Relaxed structures: MgY2Ge2

In MgY2Ge2, every Y atom was replaced by La or Dy. Each began in the structure of MgY2Ge2, and the atoms and the lattice relaxed within its symmetry.

MgLa2Ge2 (P4/mbm), relaxed in PBEsol (VASP):
{"group": "P4/mbm", "cell": {"a": 7.52, "c": 4.448}, "sites": [["Ge", "4g", 0.1195, 0.3805, 0], ["La", "4h", 0.1785, 0.6785, 0.5], ["Mg", "2a", 0, 0, 0]]}

MgLa2Ge2 (P4/mbm), held on the lattice of MgY2Ge2, relaxed in PBEsol (VASP):
{"group": "P4/mbm", "cell": {"a": 7.196, "c": 4.193}, "sites": [["Ge", "4g", 0.121, 0.379, 0], ["La", "4h", 0.1786, 0.6786, 0.5], ["Mg", "2a", 0, 0, 0]]}
